Computed properties of Hg4SnS4Te (R3m)

This crystal was derived from Pb4SnS4Te (R3m) by replacing Pb by Hg.

VASP relaxed the cell in PBEsol, with PBE PAW potentials (S, Sn_d, Te, Hg), a 500 eV cutoff, Gaussian smearing of 0.1 eV. A copy was also relaxed with the machine-learned potential MACE-MPA-0 and r2SCAN+rVV10 (VASP).

Computing times, on virtual CPUs of a shared Intel Xeon server
Method | k-points | One run
PBEsol (VASP) | 9×9×9 | 2.4 min on 6 CPUs
r2SCAN+rVV10 (VASP) | 9×9×9 | 7.2 min on 16 CPUs
HSE06 (VASP) | 5×5×5 | 36 min on 16 CPUs
MACE-MPA-0 | n/a | under 1 s on 1 CPU
One run is the wall time to compute the 10-atom cell from scratch, at fixed geometry with those k-points, plus any analysis of its bands, orbitals and charges, which differs between methods.

A machine-learned potential finds that this structure, once disturbed, distorts and gains at least 105 meV per atom. The formation energy's elemental references include the S8 molecule. The density of states is a broadened average over interpolated bands, and can be 20% or more from the value at the Fermi level itself.

The crystal is trigonal (R3m). Its primitive cell in POSCAR format:
Hg4SnS4Te
1.0
-3.9861 0 0
1.993 -3.452 0
1.993 1.1507 16.1736
S Sn Te Hg
4 1 1 4
Direct
0.5932 0.2966 0.8898
0.7974 0.8987 0.6961
0.0018 0.5009 0.5028
0.2075 0.1038 0.3113
0.8112 0.4056 0.2168
0.4002 0.7001 0.1003
0.9828 0.9914 0.9742
0.1917 0.5958 0.7875
0.4022 0.2011 0.6033
0.612 0.806 0.418

Property | PBEsol | MACE-MPA-0 | r2SCAN+rVV10
Formation energy (eV/atom) | −0.122 | −0.050 | −0.177
Volume per atom (Å³) | 22.25 | 23.82 | 22.72
Density of states at E_F (states/eV per atom) | 0.26 | n/a | 0.22

It has no band gap in PBEsol. With 12×12×12 k-points in place of 9×9×9, PBEsol gives a density of states at E_F of 0.20 states/eV per atom.

At 0 K, MACE-MPA-0 finds it unstable, with imaginary vibration at the zone centre (down to 107i cm⁻¹).